Relaxed structures: Ge6S3Se2Te

Biaxial strain was applied to Ge6S3Se2Te in the (001) plane. Positive strain is tensile. Indices refer to the conventional cell of the ordered crystal (Cm). The atoms and the rest of the lattice relaxed, so that the only stress is the imposed one.

Ge6S3Se2Te (Cm), -2.4% biaxial strain in the (001) plane, relaxed in PBEsol (GPAW):
{"group": "Cm", "cell": {"a": 12.516, "b": 3.796, "c": 11.284, "beta": 110.01}, "sites": [["Ge", "2a", 0.1555, 0.5, 0.8254], ["Ge", "2a", 0.1584, 0.5, 0.3404], ["Ge", "2a", 0.3304, 0, 0.6556], ["Ge", "2a", 0.3403, 0, 0.1421], ["Ge", "2a", 0.473, 0.5, 0.9674], ["Ge", "2a", 0.4924, 0.5, 0.4871], ["S", "2a", 0.0108, 0, 0.7721], ["S", "2a", 0.0191, 0, 0.2859], ["S", "2a", 0.3302, 0, 0.9086], ["Se", "2a", 0.1778, 0.5, 0.599], ["Se", "2a", 0.3403, 0, 0.4215], ["Te", "2a", 0.1718, 0.5, 0.095]]}

Ge6S3Se2Te (Cm), -1.2% biaxial strain in the (001) plane, relaxed in PBEsol (GPAW):
{"group": "Cm", "cell": {"a": 12.668, "b": 3.843, "c": 11.231, "beta": 111.62}, "sites": [["Ge", "2a", 0.1558, 0.5, 0.8248], ["Ge", "2a", 0.1571, 0.5, 0.339], ["Ge", "2a", 0.3308, 0, 0.6572], ["Ge", "2a", 0.3397, 0, 0.1466], ["Ge", "2a", 0.4756, 0.5, 0.9686], ["Ge", "2a", 0.4929, 0.5, 0.4851], ["S", "2a", 0.0101, 0, 0.7698], ["S", "2a", 0.0169, 0, 0.2804], ["S", "2a", 0.3318, 0, 0.9137], ["Se", "2a", 0.1779, 0.5, 0.598], ["Se", "2a", 0.34, 0, 0.4227], ["Te", "2a", 0.1713, 0.5, 0.094]]}

Ge6S3Se2Te (Cm), +1.2% biaxial strain in the (001) plane, relaxed in PBEsol (GPAW):
{"group": "Cm", "cell": {"a": 12.976, "b": 3.936, "c": 11.195, "beta": 113.79}, "sites": [["Ge", "2a", 0.0074, 0, 0.5159], ["Ge", "2a", 0.0216, 0, 0.0295], ["Ge", "2a", 0.1612, 0.5, 0.8511], ["Ge", "2a", 0.1693, 0.5, 0.3421], ["Ge", "2a", 0.3454, 0, 0.6623], ["Ge", "2a", 0.3457, 0, 0.1763], ["S", "2a", 0.1657, 0.5, 0.0803], ["S", "2a", 0.4851, 0.5, 0.7245], ["S", "2a", 0.4902, 0.5, 0.2323], ["Se", "2a", 0.1595, 0.5, 0.5753], ["Se", "2a", 0.321, 0, 0.4034], ["Te", "2a", 0.3279, 0, 0.9071]]}

Ge6S3Se2Te (Cm), +2.4% biaxial strain in the (001) plane, relaxed in PBEsol (GPAW):
{"group": "Cm", "cell": {"a": 13.13, "b": 3.983, "c": 11.187, "beta": 114.56}, "sites": [["Ge", "2a", 0.152, 0.5, 0.8233], ["Ge", "2a", 0.1532, 0.5, 0.3378], ["Ge", "2a", 0.3299, 0, 0.6576], ["Ge", "2a", 0.3383, 0, 0.1489], ["Ge", "2a", 0.4789, 0.5, 0.9716], ["Ge", "2a", 0.4919, 0.5, 0.4839], ["S", "2a", 0.0099, 0, 0.7674], ["S", "2a", 0.0149, 0, 0.2746], ["S", "2a", 0.3362, 0, 0.9212], ["Se", "2a", 0.1801, 0.5, 0.5961], ["Se", "2a", 0.3414, 0, 0.425], ["Te", "2a", 0.1733, 0.5, 0.0927]]}

Ge6S3Se2Te (Cm), +2.4% biaxial strain in the (001) plane, other dimensions held, relaxed in PBEsol (GPAW):
{"group": "Cm", "cell": {"a": 13.129, "b": 3.983, "c": 11.246, "beta": 113.29}, "sites": [["Ge", "2a", 0.1503, 0.5, 0.8233], ["Ge", "2a", 0.1531, 0.5, 0.3382], ["Ge", "2a", 0.3275, 0, 0.6555], ["Ge", "2a", 0.337, 0, 0.1468], ["Ge", "2a", 0.4772, 0.5, 0.9705], ["Ge", "2a", 0.4906, 0.5, 0.4828], ["S", "2a", 0.0113, 0, 0.7699], ["S", "2a", 0.0174, 0, 0.2781], ["S", "2a", 0.3382, 0, 0.9204], ["Se", "2a", 0.1805, 0.5, 0.5966], ["Se", "2a", 0.3424, 0, 0.4247], ["Te", "2a", 0.1745, 0.5, 0.0933]]}
